Relaxed structures: NiO2

A uniaxial stress strained NiO2 along [0001]. Positive strain is tensile. The atoms and the rest of the lattice relaxed, so that the only stress is the imposed one.

NiO2 (P-3m1), relaxed in optB86b-vdW (VASP) (doubtful: it relaxed to a cell whose proportions differ from the given one's by over 8%):
{"group": "P-3m1", "cell": {"a": 2.809, "c": 4.306}, "sites": [["Ni", "1a", 0, 0, 0], ["O", "2d", "1/3", "2/3", 0.2193]]}

NiO2 (P-3m1), -3% uniaxial strain along [0001], relaxed in HSE06+D3 (VASP) (doubtful: two programs disagree under rVV10):
{"group": "P-3m1", "cell": {"a": 2.763, "c": 4.452}, "sites": [["Ni", "1a", 0, 0, 0], ["O", "2d", "1/3", "2/3", 0.2086]]}

NiO2 (P-3m1), -3% uniaxial strain along [0001], relaxed in rVV10 (our DFT code) (doubtful: it relaxed to a cell whose proportions differ from the given one's by over 8%):
{"group": "P-3m1", "cell": {"a": 2.849, "c": 4.154}, "sites": [["Ni", "1a", 0, 0, 0], ["O", "2d", "1/3", "2/3", 0.227]]}

NiO2 (P-3m1), -3% uniaxial strain along [0001], relaxed in r2SCAN+D3(BJ) (our DFT code) (doubtful: two programs disagree under rVV10):
{"group": "P-3m1", "cell": {"a": 2.777, "c": 4.262}, "sites": [["Ni", "1a", 0, 0, 0], ["O", "2d", "1/3", "2/3", 0.2193]]}

NiO2 (P-3m1), -3% uniaxial strain along [0001], relaxed in optB86b-vdW (VASP) (doubtful: it relaxed to a cell whose proportions differ from the given one's by over 8%):
{"group": "P-3m1", "cell": {"a": 2.814, "c": 4.177}, "sites": [["Ni", "1a", 0, 0, 0], ["O", "2d", "1/3", "2/3", 0.2249]]}

NiO2 (P-3m1), -1.5% uniaxial strain along [0001], relaxed in HSE06+D3 (VASP) (doubtful: two programs disagree under rVV10):
{"group": "P-3m1", "cell": {"a": 2.762, "c": 4.52}, "sites": [["Ni", "1a", 0, 0, 0], ["O", "2d", "1/3", "2/3", 0.2058]]}

NiO2 (P-3m1), -1.5% uniaxial strain along [0001], relaxed in rVV10 (our DFT code) (doubtful: it relaxed to a cell whose proportions differ from the given one's by over 8%):
{"group": "P-3m1", "cell": {"a": 2.845, "c": 4.218}, "sites": [["Ni", "1a", 0, 0, 0], ["O", "2d", "1/3", "2/3", 0.2243]]}

NiO2 (P-3m1), -1.5% uniaxial strain along [0001], relaxed in r2SCAN+D3(BJ) (our DFT code) (doubtful: two programs disagree under rVV10):
{"group": "P-3m1", "cell": {"a": 2.775, "c": 4.327}, "sites": [["Ni", "1a", 0, 0, 0], ["O", "2d", "1/3", "2/3", 0.2165]]}

NiO2 (P-3m1), -1.5% uniaxial strain along [0001], relaxed in optB86b-vdW (VASP) (doubtful: it relaxed to a cell whose proportions differ from the given one's by over 8%):
{"group": "P-3m1", "cell": {"a": 2.811, "c": 4.242}, "sites": [["Ni", "1a", 0, 0, 0], ["O", "2d", "1/3", "2/3", 0.2221]]}

NiO2 (P-3m1), +1.5% uniaxial strain along [0001], relaxed in HSE06+D3 (VASP) (doubtful: two programs disagree under rVV10):
{"group": "P-3m1", "cell": {"a": 2.759, "c": 4.658}, "sites": [["Ni", "1a", 0, 0, 0], ["O", "2d", "1/3", "2/3", 0.2003]]}

NiO2 (P-3m1), +1.5% uniaxial strain along [0001], relaxed in rVV10 (our DFT code) (doubtful: it relaxed to a cell whose proportions differ from the given one's by over 8%):
{"group": "P-3m1", "cell": {"a": 2.84, "c": 4.347}, "sites": [["Ni", "1a", 0, 0, 0], ["O", "2d", "1/3", "2/3", 0.2187]]}

NiO2 (P-3m1), +1.5% uniaxial strain along [0001], relaxed in r2SCAN+D3(BJ) (our DFT code) (doubtful: two programs disagree under rVV10):
{"group": "P-3m1", "cell": {"a": 2.772, "c": 4.459}, "sites": [["Ni", "1a", 0, 0, 0], ["O", "2d", "1/3", "2/3", 0.2108]]}

NiO2 (P-3m1), +1.5% uniaxial strain along [0001], relaxed in optB86b-vdW (VASP) (doubtful: it relaxed to a cell whose proportions differ from the given one's by over 8%):
{"group": "P-3m1", "cell": {"a": 2.807, "c": 4.371}, "sites": [["Ni", "1a", 0, 0, 0], ["O", "2d", "1/3", "2/3", 0.2165]]}

NiO2 (P-3m1), +3% uniaxial strain along [0001], relaxed in HSE06+D3 (VASP) (doubtful: two programs disagree under rVV10):
{"group": "P-3m1", "cell": {"a": 2.759, "c": 4.727}, "sites": [["Ni", "1a", 0, 0, 0], ["O", "2d", "1/3", "2/3", 0.1976]]}

NiO2 (P-3m1), +3% uniaxial strain along [0001], relaxed in rVV10 (our DFT code) (doubtful: it relaxed to a cell whose proportions differ from the given one's by over 8%):
{"group": "P-3m1", "cell": {"a": 2.838, "c": 4.411}, "sites": [["Ni", "1a", 0, 0, 0], ["O", "2d", "1/3", "2/3", 0.2159]]}

NiO2 (P-3m1), +3% uniaxial strain along [0001], relaxed in r2SCAN+D3(BJ) (our DFT code) (doubtful: two programs disagree under rVV10):
{"group": "P-3m1", "cell": {"a": 2.771, "c": 4.525}, "sites": [["Ni", "1a", 0, 0, 0], ["O", "2d", "1/3", "2/3", 0.208]]}

NiO2 (P-3m1), +3% uniaxial strain along [0001], relaxed in optB86b-vdW (VASP) (doubtful: it relaxed to a cell whose proportions differ from the given one's by over 8%):
{"group": "P-3m1", "cell": {"a": 2.805, "c": 4.435}, "sites": [["Ni", "1a", 0, 0, 0], ["O", "2d", "1/3", "2/3", 0.2137]]}

NiO2 (P-3m1), +3% uniaxial strain along [0001], other dimensions held, relaxed in HSE06+D3 (VASP) (doubtful: two programs disagree under rVV10):
{"group": "P-3m1", "cell": {"a": 2.761, "c": 4.727}, "sites": [["Ni", "1a", 0, 0, 0], ["O", "2d", "1/3", "2/3", 0.1975]]}

NiO2 (P-3m1), +3% uniaxial strain along [0001], other dimensions held, relaxed in rVV10 (our DFT code) (doubtful: it relaxed to a cell whose proportions differ from the given one's by over 8%):
{"group": "P-3m1", "cell": {"a": 2.843, "c": 4.411}, "sites": [["Ni", "1a", 0, 0, 0], ["O", "2d", "1/3", "2/3", 0.2156]]}

NiO2 (P-3m1), +3% uniaxial strain along [0001], other dimensions held, relaxed in r2SCAN+D3(BJ) (our DFT code) (doubtful: two programs disagree under rVV10):
{"group": "P-3m1", "cell": {"a": 2.773, "c": 4.525}, "sites": [["Ni", "1a", 0, 0, 0], ["O", "2d", "1/3", "2/3", 0.2078]]}

NiO2 (P-3m1), +3% uniaxial strain along [0001], other dimensions held, relaxed in optB86b-vdW (VASP) (doubtful: it relaxed to a cell whose proportions differ from the given one's by over 8%):
{"group": "P-3m1", "cell": {"a": 2.809, "c": 4.435}, "sites": [["Ni", "1a", 0, 0, 0], ["O", "2d", "1/3", "2/3", 0.2133]]}
